Crystal record: HfSnS4 (P-421m)

This crystal was built from HfTiO4 (P-421m; itself made from TiO2 by substitution) by replacing Ti by Sn, then replacing O by S.

How was it computed?
Structure relaxed by r2SCAN in the program VASP. Also run on that structure: TPSS (VASP). Relaxed separately: PBE (VASP) and the machine-learned potential SevenNet-l3i5.

Computing times, on virtual CPUs of a shared server
Method | k-points | One run
r2SCAN (VASP) | 7×7×5 | 4 min on 4 CPUs
PBE (VASP) | 7×7×5 | 3.7 min on 2 CPUs
TPSS (VASP) | 7×7×5 | 4.3 min on 4 CPUs
SevenNet-l3i5 | n/a | under 1 s on 1 CPU
One run is the wall time to compute the 12-atom cell from scratch, at fixed geometry with those k-points, plus any analysis of its bands, orbitals and charges, which differs between methods.

A machine-learned potential finds that this structure, once disturbed, distorts and gains at least 5 meV per atom. The formation energy's elemental references include the S8 molecule. The density of states is a broadened average over interpolated bands, and can be 20% or more from the value at the Fermi level itself.

Where are the atoms?
data_HfSnS4
_symmetry_space_group_name_H-M 'P-421m'
_symmetry_Int_Tables_number 113
_cell_length_a 5.996
_cell_length_b 5.996
_cell_length_c 7.638
_cell_angle_alpha 90
_cell_angle_beta 90
_cell_angle_gamma 90
loop_
_atom_site_label
_atom_site_fract_x
_atom_site_fract_y
_atom_site_fract_z
S1 0.3065 0.1935 0.1262
S2 0.3032 0.1968 0.6195
Sn1 0 0.5 0.1301
Hf1 0.5 0 0.3729

What does the calculation predict?
Property | r2SCAN | PBE | SevenNet-l3i5 | TPSS
Formation energy (eV/atom) | −0.995 | −0.797 | −0.847 | n/a
Volume per atom (Å³) | 22.88 | 23.46 | 23.32 | n/a
Density of states within 0.4 eV of E_F (states/eV per atom) | 0.12 | 0.23 | n/a | 0.16

It has no band gap in r2SCAN, and the states at the Fermi level are mainly S p and Hf d.

What is known of its stability?
At 0 K, SevenNet-l3i5 finds it unstable against strain.